Relaxed structures: Pt4S3Se5

Biaxial strain was applied to Pt4S3Se5 in the (0001) plane. Positive strain is tensile. The atoms and the rest of the lattice relaxed, so that the only stress is the imposed one.

Pt4S3Se5 (P3m1), -0.8% biaxial strain in the (0001) plane, relaxed in PBE+D3(BJ) (VASP):
{"group": "P3m1", "cell": {"a": 3.671, "c": 19.179}, "sites": [["Pt", "1a", 0, 0, 0.0036], ["Pt", "1a", 0, 0, 0.2498], ["Pt", "1a", 0, 0, 0.4962], ["Pt", "1a", 0, 0, 0.7574], ["S", "1b", "1/3", "2/3", 0.0652], ["S", "1b", "1/3", "2/3", 0.3114], ["S", "1b", "1/3", "2/3", 0.8192], ["Se", "1b", "1/3", "2/3", 0.5658], ["Se", "1c", "2/3", "1/3", 0.1812], ["Se", "1c", "2/3", "1/3", 0.4267], ["Se", "1c", "2/3", "1/3", 0.6886], ["Se", "1c", "2/3", "1/3", 0.935]]}

Pt4S3Se5 (P3m1), -1.6% biaxial strain in the (0001) plane, relaxed in PBE+D3(BJ) (VASP):
{"group": "P3m1", "cell": {"a": 3.641, "c": 19.431}, "sites": [["Pt", "1a", 0, 0, 0.0039], ["Pt", "1a", 0, 0, 0.2497], ["Pt", "1a", 0, 0, 0.4957], ["Pt", "1a", 0, 0, 0.7577], ["S", "1b", "1/3", "2/3", 0.0655], ["S", "1b", "1/3", "2/3", 0.3113], ["S", "1b", "1/3", "2/3", 0.8195], ["Se", "1b", "1/3", "2/3", 0.5654], ["Se", "1c", "2/3", "1/3", 0.1811], ["Se", "1c", "2/3", "1/3", 0.4262], ["Se", "1c", "2/3", "1/3", 0.6889], ["Se", "1c", "2/3", "1/3", 0.9352]]}

Pt4S3Se5 (P3m1), -2.4% biaxial strain in the (0001) plane, relaxed in PBE+D3(BJ) (VASP):
{"group": "P3m1", "cell": {"a": 3.611, "c": 19.72}, "sites": [["Pt", "1a", 0, 0, 0.004], ["Pt", "1a", 0, 0, 0.2496], ["Pt", "1a", 0, 0, 0.4952], ["Pt", "1a", 0, 0, 0.7581], ["S", "1b", "1/3", "2/3", 0.0655], ["S", "1b", "1/3", "2/3", 0.3111], ["S", "1b", "1/3", "2/3", 0.8197], ["Se", "1b", "1/3", "2/3", 0.5649], ["Se", "1c", "2/3", "1/3", 0.1811], ["Se", "1c", "2/3", "1/3", 0.4259], ["Se", "1c", "2/3", "1/3", 0.6893], ["Se", "1c", "2/3", "1/3", 0.9355]]}

Pt4S3Se5 (P3m1), -2.4% biaxial strain in the (0001) plane, other dimensions held, relaxed in PBE+D3(BJ) (VASP):
{"group": "P3m1", "cell": {"a": 3.611, "c": 18.948}, "sites": [["Pt", "1a", 0, 0, 0.0038], ["Pt", "1a", 0, 0, 0.2497], ["Pt", "1a", 0, 0, 0.4961], ["Pt", "1a", 0, 0, 0.7576], ["S", "1b", "1/3", "2/3", 0.0672], ["S", "1b", "1/3", "2/3", 0.3131], ["S", "1b", "1/3", "2/3", 0.8212], ["Se", "1b", "1/3", "2/3", 0.5679], ["Se", "1c", "2/3", "1/3", 0.179], ["Se", "1c", "2/3", "1/3", 0.4246], ["Se", "1c", "2/3", "1/3", 0.6867], ["Se", "1c", "2/3", "1/3", 0.9331]]}
